Relaxed structures: PbCaFeTaO6

Hydrostatic pressure was applied to PbCaFeTaO6. The atoms and the lattice relaxed at each pressure.

PbCaFeTaO6 (F-43m), spin-polarized, unstable to distortion according to a learned potential, relaxed in PBE (Quantum ESPRESSO) (doubtful):
{"group": "F-43m", "cell": {"a": 7.82}, "sites": [["Ca", "4d", 0.25, 0.25, 0.75], ["Fe", "4a", 0, 0, 0], ["O", "24f", 0, 0, 0.2455], ["Pb", "4c", 0.25, 0.25, 0.25], ["Ta", "4b", 0, 0, 0.5]]}

PbCaFeTaO6 (F-43m), at 3 GPa, spin-polarized, relaxed in PBE (Quantum ESPRESSO):
{"group": "F-43m", "cell": {"a": 7.779}, "sites": [["Ca", "4d", 0.25, 0.25, 0.75], ["Fe", "4a", 0, 0, 0], ["O", "24f", 0, 0, 0.2451], ["Pb", "4c", 0.25, 0.25, 0.25], ["Ta", "4b", 0, 0, 0.5]]}

PbCaFeTaO6 (F-43m), at 6 GPa, spin-polarized, relaxed in PBE (Quantum ESPRESSO) (doubtful):
{"group": "F-43m", "cell": {"a": 7.74}, "sites": [["Ca", "4d", 0.25, 0.25, 0.75], ["Fe", "4a", 0, 0, 0], ["O", "24f", 0, 0, 0.2448], ["Pb", "4c", 0.25, 0.25, 0.25], ["Ta", "4b", 0, 0, 0.5]]}

PbCaFeTaO6 (F-43m), at 9 GPa, spin-polarized, relaxed in PBE (Quantum ESPRESSO) (doubtful):
{"group": "F-43m", "cell": {"a": 7.703}, "sites": [["Ca", "4d", 0.25, 0.25, 0.75], ["Fe", "4a", 0, 0, 0], ["O", "24f", 0, 0, 0.2444], ["Pb", "4c", 0.25, 0.25, 0.25], ["Ta", "4b", 0, 0, 0.5]]}

PbCaFeTaO6 (F-43m), at 12 GPa, spin-polarized, relaxed in PBE (Quantum ESPRESSO) (doubtful):
{"group": "F-43m", "cell": {"a": 7.669}, "sites": [["Ca", "4d", 0.25, 0.25, 0.75], ["Fe", "4a", 0, 0, 0], ["O", "24f", 0, 0, 0.2442], ["Pb", "4c", 0.25, 0.25, 0.25], ["Ta", "4b", 0, 0, 0.5]]}
